Relaxed structures: Sr3Al2O6

Biaxial strain was applied to Sr3Al2O6 in the (100) plane. Positive strain is tensile. Indices refer to the conventional cell of the ordered crystal (I4/mmm). The atoms and the rest of the lattice relaxed, so that the only stress is the imposed one.

Sr3Al2O6 (I4/mmm), relaxed in r2SCAN (VASP):
{"group": "I4/mmm", "cell": {"a": 3.751, "c": 20.216}, "sites": [["Al", "4e", 0, 0, 0.3959], ["O", "4e", 0, 0, 0.307], ["O", "8g", 0, 0.5, 0.0859], ["Sr", "2a", 0, 0, 0], ["Sr", "4e", 0, 0, 0.1827]]}

Sr3Al2O6 (I4/mmm), relaxed in PBEsol (Quantum ESPRESSO):
{"group": "I4/mmm", "cell": {"a": 3.746, "c": 20.032}, "sites": [["Al", "4e", 0, 0, 0.3961], ["O", "4e", 0, 0, 0.3062], ["O", "8g", 0, 0.5, 0.0855], ["Sr", "2a", 0, 0, 0], ["Sr", "4e", 0, 0, 0.1825]]}

Sr3Al2O6 (I4/mmm), -2.4% biaxial strain in the (100) plane, relaxed in r2SCAN (VASP):
{"group": "Immm", "cell": {"a": 3.661, "b": 3.842, "c": 19.733}, "sites": [["Al", "4j", 0, 0.5, 0.1034], ["O", "4i", 0, 0, 0.0877], ["O", "4i", 0, 0, 0.417], ["O", "4j", 0, 0.5, 0.1936], ["Sr", "2b", 0, 0.5, 0.5], ["Sr", "4j", 0, 0.5, 0.3173]]}

Sr3Al2O6 (I4/mmm), -2.4% biaxial strain in the (100) plane, relaxed in PBEsol (Quantum ESPRESSO):
{"group": "Immm", "cell": {"a": 3.656, "b": 3.837, "c": 19.551}, "sites": [["Al", "4j", 0, 0.5, 0.1032], ["O", "4i", 0, 0, 0.0875], ["O", "4i", 0, 0, 0.4175], ["O", "4j", 0, 0.5, 0.1944], ["Sr", "2b", 0, 0.5, 0.5], ["Sr", "4j", 0, 0.5, 0.3175]]}

Sr3Al2O6 (I4/mmm), -1.2% biaxial strain in the (100) plane, relaxed in r2SCAN (VASP):
{"group": "Immm", "cell": {"a": 3.706, "b": 3.796, "c": 19.976}, "sites": [["Al", "4j", 0, 0.5, 0.1038], ["O", "4i", 0, 0, 0.0869], ["O", "4i", 0, 0, 0.4155], ["O", "4j", 0, 0.5, 0.1933], ["Sr", "2b", 0, 0.5, 0.5], ["Sr", "4j", 0, 0.5, 0.3173]]}

Sr3Al2O6 (I4/mmm), -1.2% biaxial strain in the (100) plane, relaxed in PBEsol (Quantum ESPRESSO):
{"group": "Immm", "cell": {"a": 3.701, "b": 3.79, "c": 19.791}, "sites": [["Al", "4j", 0, 0.5, 0.1036], ["O", "4i", 0, 0, 0.0866], ["O", "4i", 0, 0, 0.416], ["O", "4j", 0, 0.5, 0.1942], ["Sr", "2b", 0, 0.5, 0.5], ["Sr", "4j", 0, 0.5, 0.3175]]}

Sr3Al2O6 (I4/mmm), +1.2% biaxial strain in the (100) plane, relaxed in r2SCAN (VASP):
{"group": "Immm", "cell": {"a": 3.706, "b": 3.796, "c": 20.461}, "sites": [["Al", "4i", 0, 0, 0.3959], ["O", "4i", 0, 0, 0.3076], ["O", "4j", 0, 0.5, 0.0846], ["O", "4j", 0, 0.5, 0.4128], ["Sr", "2a", 0, 0, 0], ["Sr", "4i", 0, 0, 0.1826]]}

Sr3Al2O6 (I4/mmm), +1.2% biaxial strain in the (100) plane, relaxed in PBEsol (Quantum ESPRESSO):
{"group": "Immm", "cell": {"a": 3.702, "b": 3.791, "c": 20.272}, "sites": [["Al", "4j", 0, 0.5, 0.1041], ["O", "4i", 0, 0, 0.087], ["O", "4i", 0, 0, 0.4159], ["O", "4j", 0, 0.5, 0.1933], ["Sr", "2b", 0, 0.5, 0.5], ["Sr", "4j", 0, 0.5, 0.3175]]}

Sr3Al2O6 (I4/mmm), +2.4% biaxial strain in the (100) plane, relaxed in r2SCAN (VASP):
{"group": "Immm", "cell": {"a": 3.663, "b": 3.841, "c": 20.704}, "sites": [["Al", "4i", 0, 0, 0.3958], ["O", "4i", 0, 0, 0.3083], ["O", "4j", 0, 0.5, 0.083], ["O", "4j", 0, 0.5, 0.4114], ["Sr", "2a", 0, 0, 0], ["Sr", "4i", 0, 0, 0.1826]]}

Sr3Al2O6 (I4/mmm), +2.4% biaxial strain in the (100) plane, relaxed in PBEsol (Quantum ESPRESSO):
{"group": "Immm", "cell": {"a": 3.658, "b": 3.835, "c": 20.512}, "sites": [["Al", "4j", 0, 0.5, 0.1042], ["O", "4i", 0, 0, 0.0885], ["O", "4i", 0, 0, 0.4175], ["O", "4j", 0, 0.5, 0.1927], ["Sr", "2b", 0, 0.5, 0.5], ["Sr", "4j", 0, 0.5, 0.3175]]}

Sr3Al2O6 (I4/mmm), +2.4% biaxial strain in the (100) plane, other dimensions held, relaxed in r2SCAN (VASP):
{"group": "Immm", "cell": {"a": 3.751, "b": 3.841, "c": 20.704}, "sites": [["Al", "4j", 0, 0.5, 0.1044], ["O", "4i", 0, 0, 0.0873], ["O", "4i", 0, 0, 0.4152], ["O", "4j", 0, 0.5, 0.1917], ["Sr", "2b", 0, 0.5, 0.5], ["Sr", "4j", 0, 0.5, 0.3179]]}

Sr3Al2O6 (I4/mmm), +2.4% biaxial strain in the (100) plane, other dimensions held, relaxed in PBEsol (Quantum ESPRESSO):
{"group": "Immm", "cell": {"a": 3.746, "b": 3.835, "c": 20.512}, "sites": [["Al", "4j", 0, 0.5, 0.1044], ["O", "4i", 0, 0, 0.0871], ["O", "4i", 0, 0, 0.4155], ["O", "4j", 0, 0.5, 0.1927], ["Sr", "2b", 0, 0.5, 0.5], ["Sr", "4j", 0, 0.5, 0.3179]]}
